Relaxed structures: SnPt2Se6

Biaxial strain was applied to SnPt2Se6 in the (0001) plane. Positive strain is tensile. Indices refer to the conventional cell of the ordered crystal (P-3m1). The atoms and the rest of the lattice relaxed, so that the only stress is the imposed one.

SnPt2Se6 (P-3m1), relaxed in rev-vdW-DF2 (Quantum ESPRESSO):
{"group": "P-3m1", "cell": {"a": 3.805, "c": 16.168}, "sites": [["Pt", "2c", 0, 0, 0.3474], ["Se", "2d", "1/3", "2/3", 0.2679], ["Se", "2d", "1/3", "2/3", 0.5742], ["Se", "2d", "1/3", "2/3", 0.8994], ["Sn", "1a", 0, 0, 0]]}

SnPt2Se6 (P-3m1), +1% biaxial strain in the (0001) plane, relaxed in r2SCAN+D3(BJ) (VASP):
{"group": "P-3m1", "cell": {"a": 3.795, "c": 16.466}, "sites": [["Pt", "2c", 0, 0, 0.3477], ["Se", "2d", "1/3", "2/3", 0.2706], ["Se", "2d", "1/3", "2/3", 0.5761], ["Se", "2d", "1/3", "2/3", 0.9036], ["Sn", "1a", 0, 0, 0]]}

SnPt2Se6 (P-3m1), +1% biaxial strain in the (0001) plane, relaxed in rev-vdW-DF2 (Quantum ESPRESSO):
{"group": "P-3m1", "cell": {"a": 3.843, "c": 15.857}, "sites": [["Pt", "2c", 0, 0, 0.3469], ["Se", "2d", "1/3", "2/3", 0.2672], ["Se", "2d", "1/3", "2/3", 0.5744], ["Se", "2d", "1/3", "2/3", 0.8982], ["Sn", "1a", 0, 0, 0]]}

SnPt2Se6 (P-3m1), +2% biaxial strain in the (0001) plane, relaxed in r2SCAN+D3(BJ) (VASP):
{"group": "P-3m1", "cell": {"a": 3.832, "c": 16.185}, "sites": [["Pt", "2c", 0, 0, 0.3479], ["Se", "2d", "1/3", "2/3", 0.2707], ["Se", "2d", "1/3", "2/3", 0.5758], ["Se", "2d", "1/3", "2/3", 0.9026], ["Sn", "1a", 0, 0, 0]]}

SnPt2Se6 (P-3m1), +2% biaxial strain in the (0001) plane, relaxed in rev-vdW-DF2 (Quantum ESPRESSO):
{"group": "P-3m1", "cell": {"a": 3.881, "c": 15.615}, "sites": [["Pt", "2c", 0, 0, 0.3465], ["Se", "2d", "1/3", "2/3", 0.2668], ["Se", "2d", "1/3", "2/3", 0.5747], ["Se", "2d", "1/3", "2/3", 0.8973], ["Sn", "1a", 0, 0, 0]]}

SnPt2Se6 (P-3m1), +3% biaxial strain in the (0001) plane, relaxed in r2SCAN+D3(BJ) (VASP):
{"group": "P-3m1", "cell": {"a": 3.87, "c": 15.91}, "sites": [["Pt", "2c", 0, 0, 0.3478], ["Se", "2d", "1/3", "2/3", 0.2705], ["Se", "2d", "1/3", "2/3", 0.5758], ["Se", "2d", "1/3", "2/3", 0.9017], ["Sn", "1a", 0, 0, 0]]}

SnPt2Se6 (P-3m1), +3% biaxial strain in the (0001) plane, relaxed in rev-vdW-DF2 (Quantum ESPRESSO):
{"group": "P-3m1", "cell": {"a": 3.919, "c": 15.318}, "sites": [["Pt", "2c", 0, 0, 0.3457], ["Se", "2d", "1/3", "2/3", 0.2658], ["Se", "2d", "1/3", "2/3", 0.5752], ["Se", "2d", "1/3", "2/3", 0.8961], ["Sn", "1a", 0, 0, 0]]}

SnPt2Se6 (P-3m1), +3% biaxial strain in the (0001) plane, other dimensions held, relaxed in r2SCAN+D3(BJ) (VASP):
{"group": "P-3m1", "cell": {"a": 3.87, "c": 16.753}, "sites": [["Pt", "2c", 0, 0, 0.3498], ["Se", "2d", "1/3", "2/3", 0.2759], ["Se", "2d", "1/3", "2/3", 0.5772], ["Se", "2d", "1/3", "2/3", 0.9063], ["Sn", "1a", 0, 0, 0]]}

SnPt2Se6 (P-3m1), +3% biaxial strain in the (0001) plane, other dimensions held, relaxed in rev-vdW-DF2 (Quantum ESPRESSO):
{"group": "P-3m1", "cell": {"a": 3.919, "c": 16.154}, "sites": [["Pt", "2c", 0, 0, 0.3488], ["Se", "2d", "1/3", "2/3", 0.2725], ["Se", "2d", "1/3", "2/3", 0.5757], ["Se", "2d", "1/3", "2/3", 0.9011], ["Sn", "1a", 0, 0, 0]]}
